Relaxed structures: Ca2AgN

Superlattices of Ca2AgN and Ca2AuN were built with (001) interfaces. Each has n planes of Ag and then n of Au, and n was varied. Indices refer to the conventional cell of the ordered crystal (Cmcm). Each stands free: its atoms and lattice relaxed, so the two kinds of layer share one in-plane lattice. The two pure crystals are given unstrained, in the same structure.

Ca2AgN (Cmcm), relaxed in SG4 (VASP):
{"group": "Cmcm", "cell": {"a": 3.537, "b": 18.296, "c": 4.887}, "sites": [["Ag", "4c", 0, 0.4629, 0.75], ["Ca", "4c", 0, 0.107, 0.75], ["Ca", "4c", 0, 0.2837, 0.75], ["N", "4c", 0, 0.3064, 0.25]]}

Ca4AgAuN2 (Amm2), 1 + 1 superlattice, relaxed in PBEsol (VASP):
{"group": "Amm2", "cell": {"a": 4.868, "b": 3.529, "c": 18.069}, "sites": [["Ag", "2a", 0, 0, 0.4617], ["Au", "2b", 0.5, 0, 0.5379], ["Ca", "2a", 0, 0, 0.105], ["Ca", "2a", 0, 0, 0.2839], ["Ca", "2b", 0.5, 0, 0.7157], ["Ca", "2b", 0.5, 0, 0.8951], ["N", "2a", 0, 0, 0.6934], ["N", "2b", 0.5, 0, 0.3072]]}

Ca4AgAuN2 (Amm2), 1 + 1 superlattice, relaxed in SG4 (VASP):
{"group": "Amm2", "cell": {"a": 4.872, "b": 3.531, "c": 18.111}, "sites": [["Ag", "2a", 0, 0, 0.4619], ["Au", "2b", 0.5, 0, 0.5378], ["Ca", "2a", 0, 0, 0.1051], ["Ca", "2a", 0, 0, 0.284], ["Ca", "2b", 0.5, 0, 0.7156], ["Ca", "2b", 0.5, 0, 0.8949], ["N", "2a", 0, 0, 0.6934], ["N", "2b", 0.5, 0, 0.3072]]}

Ca4AgAuN2 (C2/m), 2 + 2 superlattice, relaxed in PBEsol (VASP):
{"group": "C2/m", "cell": {"a": 18.095, "b": 3.524, "c": 9.748, "beta": 90.04}, "sites": [["Ag", "4i", 0.038, 0.5, 0.1232], ["Au", "4i", 0.0386, 0.5, 0.6271], ["Ca", "4i", 0.1038, 0, 0.3817], ["Ca", "4i", 0.1063, 0, 0.8683], ["Ca", "4i", 0.2152, 0.5, 0.1247], ["Ca", "4i", 0.2169, 0.5, 0.6252], ["N", "4i", 0.1923, 0.5, 0.3756], ["N", "4i", 0.1941, 0.5, 0.8743]]}

Ca4AgAuN2 (C2/m), 2 + 2 superlattice, relaxed in SG4 (VASP):
{"group": "C2/m", "cell": {"a": 18.139, "b": 3.525, "c": 9.756, "beta": 90.06}, "sites": [["Ag", "4i", 0.0379, 0.5, 0.1235], ["Au", "4i", 0.0384, 0.5, 0.6268], ["Ca", "4i", 0.1041, 0, 0.3818], ["Ca", "4i", 0.1065, 0, 0.8681], ["Ca", "4i", 0.2151, 0.5, 0.1247], ["Ca", "4i", 0.2168, 0.5, 0.6252], ["N", "4i", 0.1924, 0.5, 0.3756], ["N", "4i", 0.1941, 0.5, 0.8743]]}

Ca2AuN (Cmcm), relaxed in r2SCAN (VASP):
{"group": "Cmcm", "cell": {"a": 3.548, "b": 18.116, "c": 4.923}, "sites": [["Au", "4c", 0, 0.4594, 0.75], ["Ca", "4c", 0, 0.1039, 0.75], ["Ca", "4c", 0, 0.2841, 0.75], ["N", "4c", 0, 0.3069, 0.25]]}

Ca2AuN (Cmcm), relaxed in PBEsol (VASP):
{"group": "Cmcm", "cell": {"a": 3.519, "b": 17.927, "c": 4.865}, "sites": [["Au", "4c", 0, 0.4604, 0.75], ["Ca", "4c", 0, 0.1035, 0.75], ["Ca", "4c", 0, 0.2847, 0.75], ["N", "4c", 0, 0.307, 0.25]]}

Ca2AuN (Cmcm), relaxed in SG4 (VASP):
{"group": "Cmcm", "cell": {"a": 3.527, "b": 17.952, "c": 4.86}, "sites": [["Au", "4c", 0, 0.4609, 0.75], ["Ca", "4c", 0, 0.1035, 0.75], ["Ca", "4c", 0, 0.2847, 0.75], ["N", "4c", 0, 0.3071, 0.25]]}
